Relaxed structures: AuRhSe2

Shear strain was applied to AuRhSe2 between [0001] and [11-20]. The strain is the decrease of the right angle between them, in hundredths of a radian. Indices refer to the conventional cell of the ordered crystal (P63/mmc). Only the atoms relaxed in the strained cells.

AuRhSe2 (P63/mmc), relaxed in HSE06 (VASP):
{"group": "P6_3/mmc", "cell": {"a": 3.723, "c": 14.593}, "sites": [["Au", "2c", "1/3", "2/3", 0.25], ["Rh", "2a", 0, 0, 0], ["Se", "4f", "1/3", "2/3", 0.0841]]}

AuRhSe2 (P63/mmc), relaxed in PBEsol (Quantum ESPRESSO):
{"group": "P6_3/mmc", "cell": {"a": 3.692, "c": 14.572}, "sites": [["Au", "2c", "1/3", "2/3", 0.25], ["Rh", "2a", 0, 0, 0], ["Se", "4f", "1/3", "2/3", 0.0844]]}

AuRhSe2 (P63/mmc), relaxed in mBEEF (VASP):
{"group": "P6_3/mmc", "cell": {"a": 3.741, "c": 14.436}, "sites": [["Au", "2c", "1/3", "2/3", 0.25], ["Rh", "2a", 0, 0, 0], ["Se", "4f", "1/3", "2/3", 0.084]]}

AuRhSe2 (P63/mmc), relaxed in LC-ωPBE (VASP):
{"group": "P6_3/mmc", "cell": {"a": 3.673, "c": 14.502}, "sites": [["Au", "2c", "1/3", "2/3", 0.25], ["Rh", "2a", 0, 0, 0], ["Se", "4f", "1/3", "2/3", 0.0848]]}

AuRhSe2 (P63/mmc), +2.25% shear strain between [0001] and [11-20], relaxed in HSE06 (VASP):
{"group": "C2/c", "cell": {"a": 3.723, "b": 6.447, "c": 14.595, "beta": 91.29}, "sites": [["Au", "4e", 0, 0.3334, 0.75], ["Rh", "4a", 0, 0, 0], ["Se", "8f", 0.0068, 0.3333, 0.5841]]}

AuRhSe2 (P63/mmc), +2.25% shear strain between [0001] and [11-20], relaxed in PBEsol (Quantum ESPRESSO):
{"group": "C2/c", "cell": {"a": 3.692, "b": 6.395, "c": 14.573, "beta": 91.29}, "sites": [["Au", "4e", 0, 0.3334, 0.75], ["Rh", "4a", 0, 0, 0], ["Se", "8f", 0.007, 0.3333, 0.5844]]}

AuRhSe2 (P63/mmc), +2.25% shear strain between [0001] and [11-20], relaxed in r2SCAN (VASP):
{"group": "C2/c", "cell": {"a": 3.72, "b": 6.443, "c": 14.679, "beta": 91.29}, "sites": [["Au", "4e", 0, 0.3334, 0.75], ["Rh", "4a", 0, 0, 0], ["Se", "8f", 0.007, 0.3333, 0.5852]]}

AuRhSe2 (P63/mmc), +2.25% shear strain between [0001] and [11-20], relaxed in mBEEF (VASP):
{"group": "C2/c", "cell": {"a": 3.741, "b": 6.479, "c": 14.437, "beta": 91.29}, "sites": [["Au", "4e", 0, "1/3", 0.75], ["Rh", "4a", 0, 0, 0], ["Se", "8f", 0.0065, 0.3333, 0.584]]}

AuRhSe2 (P63/mmc), +2.25% shear strain between [0001] and [11-20], relaxed in LC-ωPBE (VASP):
{"group": "C2/c", "cell": {"a": 3.674, "b": 6.363, "c": 14.5, "beta": 91.29}, "sites": [["Au", "4e", 0, 0.3334, 0.75], ["Rh", "4a", 0, 0, 0], ["Se", "8f", 0.0071, "1/3", 0.5848]]}

AuRhSe2 (P63/mmc), +4.5% shear strain between [0001] and [11-20], relaxed in HSE06 (VASP):
{"group": "C2/c", "cell": {"a": 3.723, "b": 6.447, "c": 14.598, "beta": 92.58}, "sites": [["Au", "4e", 0, 0.3334, 0.75], ["Rh", "4a", 0, 0, 0], ["Se", "8f", 0.0137, 0.3333, 0.5842]]}

AuRhSe2 (P63/mmc), +4.5% shear strain between [0001] and [11-20], relaxed in PBEsol (Quantum ESPRESSO):
{"group": "C2/c", "cell": {"a": 3.693, "b": 6.395, "c": 14.576, "beta": 92.58}, "sites": [["Au", "4e", 0, 0.3334, 0.75], ["Rh", "4a", 0, 0, 0], ["Se", "8f", 0.014, 0.3333, 0.5845]]}

AuRhSe2 (P63/mmc), +4.5% shear strain between [0001] and [11-20], relaxed in r2SCAN (VASP):
{"group": "C2/c", "cell": {"a": 3.721, "b": 6.443, "c": 14.682, "beta": 92.58}, "sites": [["Au", "4e", 0, 0.3334, 0.75], ["Rh", "4a", 0, 0, 0], ["Se", "8f", 0.014, 0.3333, 0.5853]]}

AuRhSe2 (P63/mmc), +4.5% shear strain between [0001] and [11-20], relaxed in mBEEF (VASP):
{"group": "C2/c", "cell": {"a": 3.742, "b": 6.479, "c": 14.44, "beta": 92.58}, "sites": [["Au", "4e", 0, 0.3334, 0.75], ["Rh", "4a", 0, 0, 0], ["Se", "8f", 0.013, 0.3333, 0.5841]]}

AuRhSe2 (P63/mmc), +4.5% shear strain between [0001] and [11-20], relaxed in LC-ωPBE (VASP):
{"group": "C2/c", "cell": {"a": 3.675, "b": 6.363, "c": 14.502, "beta": 92.58}, "sites": [["Au", "4e", 0, 0.3334, 0.75], ["Rh", "4a", 0, 0, 0], ["Se", "8f", 0.0141, 0.3333, 0.5849]]}

AuRhSe2 (P63/mmc), +6.75% shear strain between [0001] and [11-20], relaxed in HSE06 (VASP):
{"group": "C2/c", "cell": {"a": 3.724, "b": 6.447, "c": 14.602, "beta": 93.87}, "sites": [["Au", "4e", 0, 0.3335, 0.75], ["Rh", "4a", 0, 0, 0], ["Se", "8f", 0.0205, 0.3333, 0.5844]]}

AuRhSe2 (P63/mmc), +6.75% shear strain between [0001] and [11-20], relaxed in PBEsol (Quantum ESPRESSO):
{"group": "C2/c", "cell": {"a": 3.694, "b": 6.395, "c": 14.581, "beta": 93.87}, "sites": [["Au", "4e", 0, 0.3336, 0.75], ["Rh", "4a", 0, 0, 0], ["Se", "8f", 0.021, 0.3333, 0.5847]]}

AuRhSe2 (P63/mmc), +6.75% shear strain between [0001] and [11-20], relaxed in r2SCAN (VASP):
{"group": "C2/c", "cell": {"a": 3.722, "b": 6.443, "c": 14.687, "beta": 93.87}, "sites": [["Au", "4e", 0, 0.3335, 0.75], ["Rh", "4a", 0, 0, 0], ["Se", "8f", 0.0209, 0.3333, 0.5854]]}

AuRhSe2 (P63/mmc), +6.75% shear strain between [0001] and [11-20], relaxed in LDA (GPAW):
{"group": "C2/c", "cell": {"a": 3.658, "b": 6.332, "c": 14.56, "beta": 93.87}, "sites": [["Au", "4e", 0, 0.3336, 0.75], ["Rh", "4a", 0, 0, 0], ["Se", "8f", 0.0213, 0.3333, 0.5849]]}

AuRhSe2 (P63/mmc), +6.75% shear strain between [0001] and [11-20], relaxed in mBEEF (VASP):
{"group": "C2/c", "cell": {"a": 3.743, "b": 6.479, "c": 14.444, "beta": 93.87}, "sites": [["Au", "4e", 0, 0.3335, 0.75], ["Rh", "4a", 0, 0, 0], ["Se", "8f", 0.0195, 0.3333, 0.5843]]}

AuRhSe2 (P63/mmc), +6.75% shear strain between [0001] and [11-20], relaxed in LC-ωPBE (VASP):
{"group": "C2/c", "cell": {"a": 3.676, "b": 6.363, "c": 14.507, "beta": 93.87}, "sites": [["Au", "4e", 0, 0.3335, 0.75], ["Rh", "4a", 0, 0, 0], ["Se", "8f", 0.0212, 0.3333, 0.5851]]}
